Relaxed structures: Sr3Cd2SnGe

The Ge and Sn atoms of Sr3Cd2SnGe were arranged in different patterns on the sites that they share. All patterns used one cell of 14 atoms with 4 of these sites, and the atoms and the lattice relaxed.

Sr3Cd2SnGe (C2/m), relaxed in PBEsol (VASP) (doubtful: it relaxed to a cell whose proportions differ from the given one's by over 8%):
{"group": "C2/m", "cell": {"a": 6.646, "b": 19.707, "c": 6.642, "beta": 91.77}, "sites": [["Cd", "8j", 0.2406, 0.0692, 0.2356], ["Ge", "4g", 0, 0.1444, 0], ["Sn", "4h", 0, 0.3577, 0.5], ["Sr", "4g", 0, 0.3115, 0], ["Sr", "4h", 0, 0.1845, 0.5], ["Sr", "4i", 0.2462, 0.5, 0.2546]]}

Sr3Cd2SnGe (C2/c), relaxed in PBEsol (VASP) (doubtful: it relaxed to a cell whose proportions differ from the given one's by over 8%):
{"group": "C2/c", "cell": {"a": 6.648, "b": 19.669, "c": 6.652, "beta": 91.8}, "sites": [["Cd", "8f", 0.2366, 0.3191, 0.492], ["Ge", "4e", 0, 0.3936, 0.25], ["Sn", "4e", 0, 0.1073, 0.25], ["Sr", "4c", 0.25, 0.25, 0], ["Sr", "4e", 0, 0.0658, 0.75], ["Sr", "4e", 0, 0.4386, 0.75]]}
